Crystal record: TiReS3Se (R3m)

TiReS3Se was modelled from TiMoS3Se (R3m; itself made from MoS2 by substitution) by replacing Mo by Re.

How was it computed?
We optimised the atoms and lattice with plane-wave r2SCAN+D3(BJ) in our DFT code, keeping the symmetry. We then ran optB88-vdW (VASP) on the result. For comparison we relaxed it with the hybrid HSE06+D3(BJ) (our DFT code) and rVV10 (our DFT code).

Computing times, on virtual CPUs of a shared AMD EPYC server
Method | k-points | One run
r2SCAN+D3(BJ) (our DFT code) | 12×12×12 | 2.4 min on 2 CPUs
rVV10 (our DFT code) | 12×12×12 | 1.7 min on 2 CPUs
optB88-vdW (VASP) | 12×12×12 | not given
r2SCAN+rVV10 (our DFT code) | 12×12×12 | 1.7 min on 2 CPUs
HSE06+D3(BJ) (our DFT code) | 10×10×10 | 1.7 min on 16 CPUs
One run is the wall time to compute the 6-atom cell from scratch, at fixed geometry with those k-points, plus any analysis of its bands, orbitals and charges, which differs between methods.

A machine-learned potential finds that this structure, once disturbed, distorts and gains at least 14 meV per atom. r2SCAN+D3(BJ) tends to overstate a metal's moments. The formation energy's elemental references include the S8 molecule. HSE06+D3(BJ) (our DFT code): In tests on layered crystals, this functional made a layer's own lattice about 1% too small, and put the layers about 3% too close. HSE06+D3(BJ) tends to make a metal's bands too wide and its moments too large, so a GGA is often nearer to measurement. The density of states is a broadened average over interpolated bands, and can be 20% or more from the value at the Fermi level itself. The spins were started parallel, and another order may lie lower.

What does the calculation predict?
Property | r2SCAN+D3(BJ) | HSE06+D3(BJ) | rVV10 | optB88-vdW
Formation energy (eV/atom) | −0.895 | −0.898 | −0.783 | n/a
Spin moment per atom (μB) | 0.12 | 0.13 | 0.09 | 0.05
Volume per atom (Å³) | 18.59 | 17.33 | 19.24 | n/a
Bulk modulus (GPa) | 56 | n/a | 52 | n/a
Density of states at E_F (states/eV per atom) | 0.49 | 0.32 | 0.66 | 0.70
Shear modulus (GPa) | 25 | n/a | 23 | n/a

It has no band gap in r2SCAN+D3(BJ), and the states at the Fermi level are mainly Ti d and Re d. It has none in HSE06+D3(BJ) either.

What is known of its stability?
At 0 K, rVV10 finds no imaginary vibration at the zone centre.

Where are the atoms?
Trigonal, R3m (No. 160, hexagonal axes), with a = 3.314 Å, c = 35.177 Å
S 3a (0, 0, 0.7087), 3a (0, 0, 0.2094), 3a (0, 0, 0.1246)
Ti 3a (0, 0, 0.4999)
Se 3a (0, 0, 0.6219)
Re 3a (0, 0, 0.0015)